Crystal record: AgAu3S2 (C2/m)

This crystal was derived from KAu3S2 (C2/m; itself made from KCu3S2 by substitution) by replacing K by Ag.

Method
GPAW relaxed the cell in PBE, with GPAW's PBE PAW data sets, plane waves to 550 eV, Gaussian smearing of 0.02 eV. That geometry also served for the hybrid HSE06@PBE (GPAW) and r2SCAN (VASP).

Computing times, on virtual CPUs of a shared server
Method | k-points | One run
PBE (GPAW) | 6×6×3 | 3.9 min on 8 CPUs
r2SCAN (VASP) | 6×6×3 | not given
HSE06@PBE (GPAW) | 3×3×2 | 6.1 min on 4 CPUs
One run is the wall time to compute the 12-atom cell from scratch, at fixed geometry with those k-points, plus any analysis of its bands, orbitals and charges, which differs between methods.

A machine-learned potential finds that this structure, once disturbed, distorts and gains at least 51 meV per atom. The formation energy's elemental references include the S8 molecule.

Structure
The crystal is monoclinic (C2/m). Its primitive cell in fractional coordinates:
a, b, c = 4.514, 8.759, 7.844 Å; α, β, γ = 110.82°, 90°, 104.93°
S 0.4969 0.9938 0.7704
S 0.2149 0.4298 0.7484
S 0.7851 0.5702 0.2516
S 0.5031 0.0062 0.2296
Ag 0.8495 0.6989 0.9973
Ag 0.1505 0.3011 0.0027
Au 0.3584 0.7167 0.7704
Au 0.9948 0.9896 0.6823
Au 0.6416 0.2833 0.2296
Au 0.2977 0.5955 0.3526
Au 0.7023 0.4045 0.6474
Au 0.0052 0.0104 0.3177

Stability
In PBE it is unstable against its elements.

Properties
Property | Method and value
Band gap (eV) | PBE gives 0.22, HSE06@PBE gives 0.93, r2SCAN gives 0.48
Formation energy (eV/atom) | PBE gives 0.102
Volume per atom (Å³) | PBE gives 23.22
Harmonic-mean electron mass (m_e) | r2SCAN gives 0.304
Harmonic-mean hole mass (m_e) | r2SCAN gives 1.63

Local-orbital vdW-DF-cx in the program SIESTA has no result, as its relaxation didn't settle in 14 steps. The machine-learned potential PET-MAD-S 1.6 has no result, as it relaxes the crystal to another structure.